Ti2MnRh2CuGa2 (P-4m2)

The starting structure is a calculated one from the Open Quantum Materials Database.

r2SCAN: meta-GGA DFT (our DFT code), gave the structure
HSE06: hybrid DFT (our DFT code), relaxed for itself
PBEsol: plane-wave DFT (our DFT code), relaxed for itself
HSE12+SOC: hybrid DFT (our DFT code), relaxed for itself

Computing times, on virtual CPUs of a shared AMD EPYC server
Method | k-points | One run
r2SCAN (our DFT code) | 10×10×7 | 87 s on 1 CPU
PBEsol (our DFT code) | 10×10×7 | 61 s on 1 CPU
mBEEF (VASP) | 10×10×7 | not given
r2SCAN (our DFT code, second run) | 10×10×7 | 77 s on 1 CPU
HSE06 (our DFT code) | 8×8×6 | 56 s on 8 CPUs
HSE12+SOC (our DFT code) | 8×8×6 | 5.6 min on 16 CPUs
One run is the wall time to compute the 8-atom cell from scratch, at fixed geometry with those k-points, plus any analysis of its bands, orbitals and charges, which differs between methods.

The properties listed below are for a state with no moment on Mn. The formation energy's elemental references include antiferromagnetic fcc Mn. HSE06 tends to make a metal's bands too wide and its moments too large, so a GGA is often nearer to measurement. HSE12+SOC tends to make a metal's bands too wide and its moments too large, so a GGA is often nearer to measurement. HSE12 is a refit of the screened hybrid HSE06, with more exact exchange. The density of states is a broadened average over interpolated bands, and can be 20% or more from the value at the Fermi level itself.

The crystal is tetragonal (P-4m2). Its primitive cell in POSCAR format:
Ti2MnRh2CuGa2
1.0
4.2122 0 0
0 4.2122 0
0 0 6.065
Ti Mn Cu Ga Rh
2 1 1 2 2
Direct
0 0.5 0.239
0.5 0 0.761
0 0 0
0.5 0.5 0.5
0 0.5 0.7526
0.5 0 0.2474
0.5 0.5 0
0 0 0.5

Formation energy (eV/atom): r2SCAN gives −0.602, HSE06 gives −0.560, PBEsol gives −0.615
Volume per atom (Å³): r2SCAN gives 13.45, HSE06 gives 13.45, PBEsol gives 13.25, HSE12+SOC gives 13.41
Bulk modulus (GPa): r2SCAN gives 196, HSE06 gives 194, PBEsol gives 200
Density of states at E_F (states/eV per atom): r2SCAN gives 0.31, HSE06 gives 0.24, PBEsol gives 0.34, HSE12+SOC gives 0.22
Shear modulus (GPa): r2SCAN gives 89, HSE06 gives 95, PBEsol gives 86
Debye temperature from elasticity (K): r2SCAN gives 448, HSE06 gives 462, PBEsol gives 440
Highest phonon at Γ (cm⁻¹): HSE06 gives 315, PBEsol gives 298

It has no band gap in r2SCAN. It has none in HSE06 or HSE12+SOC either.

At 0 K, PBEsol finds no imaginary vibration at the zone centre.